Relaxed structures: Hf3Si3N8

The amount of C in Hf3Si3N8 was varied, by putting it in place of one N atom (next to 3 Si) in cells of 28 and 14 atoms. In each cell the atoms and the lattice relaxed.

C substituting for N (next to 3 Si) in Hf3Si3N8 (R3), 6.25% C, spin-polarized, relaxed in PBE (Quantum ESPRESSO):
{"group": "R3", "cell": {"a": 9.346, "c": 13.404}, "sites": [["C", "3a", 0, 0, 0.5411], ["Hf", "9b", 0.2047, 0.7769, 0.4475], ["Hf", "9b", 0.2074, 0.7795, 0.9485], ["N", "3a", 0, 0, 0.0391], ["N", "3a", 0, 0, 0.2496], ["N", "3a", 0, 0, 0.7437], ["N", "9b", 0.0014, 0.5447, 0.4694], ["N", "9b", 0.0103, 0.5419, 0.9717], ["N", "9b", 0.1081, 0.3545, 0.0995], ["N", "9b", 0.1125, 0.3651, 0.5985], ["Si", "9b", 0.1637, 0.4406, 0.2205], ["Si", "9b", 0.1728, 0.4504, 0.72]]}

C substituting for N (next to 3 Si) in Hf3Si3N8 (R3), 12.5% C, spin-polarized, relaxed in PBE (Quantum ESPRESSO):
{"group": "R3", "cell": {"a": 9.406, "c": 6.685}, "sites": [["C", "3a", 0, 0, 0.9157], ["Hf", "9b", 0.2082, 0.429, 0.1046], ["N", "3a", 0, 0, 0.5163], ["N", "9b", 0.0108, 0.4667, 0.057], ["N", "9b", 0.109, 0.7494, 0.8021], ["Si", "9b", 0.1662, 0.7244, 0.559]]}
